Cu2Ga2S3Se (C2)

The starting structure is that of CuGaS2 (I-42d), with 1/4 of the S replaced by Se in one ordered arrangement.

Structure relaxed by PBEsol in the program GPAW. Relaxed separately: the machine-learned potential PET-OMat-S.

Computing times, on virtual CPUs of a shared server
Method | k-points | One run
PBEsol (GPAW) | 6×6×6 | 3 min on 4 CPUs
PET-OMat-S | n/a | under 1 s on 1 CPU
One run is the wall time to compute the 8-atom cell from scratch, at fixed geometry with those k-points, plus any analysis of its bands, orbitals and charges, which differs between methods.

The formation energy's elemental references include the S8 molecule.

Property | Method and value
Formation energy (eV/atom) | PBEsol gives −0.574, PET-OMat-S gives −0.549
Bulk modulus (GPa) | PET-OMat-S gives 71

At 0 K, PBEsol finds no imaginary vibration at the zone centre.

The crystal is monoclinic (C2). Its primitive cell in JSON:
{"lattice_angstrom": [[5.9772, -2.685, 0.0127], [5.9772, 2.685, 0.0127], [-2.4198, 0.0, 4.8105]], "species": ["S", "S", "S", "Cu", "Cu", "Ga", "Ga", "Se"], "fractional": [[0.8846, 0.1154, 0.5], [0.1283, 0.3714, 0.2461], [0.6286, 0.8717, 0.7539], [0.9819, 0.7536, 0.1323], [0.2464, 0.0181, 0.8677], [0.7599, 0.4932, 0.3817], [0.5068, 0.2401, 0.6183], [0.3634, 0.6366, 0.0]]}

Ga has 3 S at 2.32 to 2.33 and 1 Se at 2.41 Å; Cu has 3 S at 2.27 and 1 Se at 2.41 Å.